Relaxed structures: LiFeF3

One point defect at a time was put into LiFeF3: Li vacancy; Fe vacancy. The perfect cell has 40 atoms. Its lattice was held, and the atoms relaxed.

LiFeF3 (P213), spin-polarized, relaxed in PBEsol (VASP):
{"group": "P2_13", "cell": {"a": 5.985}, "sites": [["F", "12b", 0.0118, 0.2339, 0.3749], ["Fe", "4a", 0.1616, 0.6616, 0.8384], ["Li", "4a", 0.1179, 0.8821, 0.3821]]}

A neutral Li vacancy in LiFeF3 (P213), 40-atom cell, spin-polarized, relaxed in PBEsol (VASP):
{"group": "R3", "cell": {"a": 8.464, "c": 20.732}, "sites": [["F", "9b", 0.0295, 0.8327, 0.3963], ["F", "9b", 0.0342, 0.208, 0.5262], ["F", "9b", 0.0343, 0.8361, 0.8912], ["F", "9b", 0.0441, 0.2138, 0.7706], ["F", "9b", 0.0475, 0.2024, 0.2668], ["F", "9b", 0.0478, 0.2159, 0.0277], ["F", "9b", 0.0567, 0.833, 0.1452], ["F", "9b", 0.0714, 0.8221, 0.6416], ["Fe", "3a", 0, 0, 0.3311], ["Fe", "3a", 0, 0, 0.8255], ["Fe", "9b", 0.1049, 0.7123, 0.2232], ["Fe", "9b", 0.1066, 0.7249, 0.7235], ["Li", "3a", 0, 0, 0.1891], ["Li", "9b", 0.088, 0.414, 0.6052], ["Li", "9b", 0.0954, 0.4112, 0.1038]]}
